Computed properties of FeNi8Cu2 (C2/m)

The starting structure is a calculated one from the Alexandria database (agm005968945).

How was it computed?
We optimised the atoms and lattice with plane-wave PBEsol in VASP, keeping the symmetry. We then ran r2SCAN (VASP) and r2SCAN-L (VASP) on the result. For comparison we relaxed it with the machine-learned potential MACE-MPA-0.

Computing times, on virtual CPUs of a shared Intel Xeon server
Method | k-points | One run
PBEsol (VASP) | 10×7×10 | not given
r2SCAN (VASP) | 10×7×10 | not given
r2SCAN-L (VASP) | 10×7×10 | not given
MACE-MPA-0 | n/a | under 1 s on 1 CPU
PBEsol+DMFT (w2dynamics) | 10×6×10 | 21 min on 16 CPUs
One run is the wall time to compute the 11-atom cell from scratch, at fixed geometry with those k-points, plus any analysis of its bands, orbitals and charges, which differs between methods. DMFT's k-points and times are for primitive cells, which can have fewer atoms, and one run covers its bands and all the iterations of its loop.

r2SCAN-L is an orbital-free form of r2SCAN, which takes the density's Laplacian in place of the kinetic energy density. The density of states is a broadened average over interpolated bands, and can be 20% or more from the value at the Fermi level itself. The spins were started parallel, and another order may lie lower.

What does the calculation predict?
Property | Method and value
Formation energy (eV/atom) | PBEsol gives −0.011, MACE-MPA-0 gives −0.006
Spin moment per atom (μB) | PBEsol gives 0.63, r2SCAN gives 0.73, r2SCAN-L gives 0.67
Volume per atom (Å³) | PBEsol gives 10.61, MACE-MPA-0 gives 11.20
Bulk modulus (GPa) | MACE-MPA-0 gives 181
Density of states within 0.4 eV of E_F (states/eV per atom) | PBEsol gives 1.15, r2SCAN gives 0.85, r2SCAN-L gives 0.97

It has no band gap in PBEsol, and the states at the Fermi level are mainly Ni d. Dynamical mean-field theory (PBEsol+DMFT in w2dynamics; U = 6.6 eV and J = 0.82 eV on Fe d; U = 8.5 eV and J = 0.93 eV on Ni d) describes the paramagnet at 600 K. Such results depend on U and J. The paramagnet is a metal whose carriers scatter off the localised d electrons of Fe, so no mass enhancement is given. It has unscreened d moments of up to 2.5 μB.

What is known of its stability?
At 0 K, MACE-MPA-0 finds no imaginary vibration in a supercell of 22 atoms.

Where are the atoms?
data_FeNi8Cu2
_symmetry_space_group_name_H-M 'C2/m'
_symmetry_Int_Tables_number 12
_cell_length_a 12.578
_cell_length_b 3.489
_cell_length_c 5.512
_cell_angle_alpha 90
_cell_angle_beta 105.25
_cell_angle_gamma 90
loop_
_atom_site_label
_atom_site_fract_x
_atom_site_fract_y
_atom_site_fract_z
Fe1 0 0 0
Ni1 0.0888 0 0.4507
Ni2 0.8189 0 0.0907
Ni3 0.6338 0 0.1755
Ni4 0.4557 0 0.2743
Cu1 0.2733 0 0.364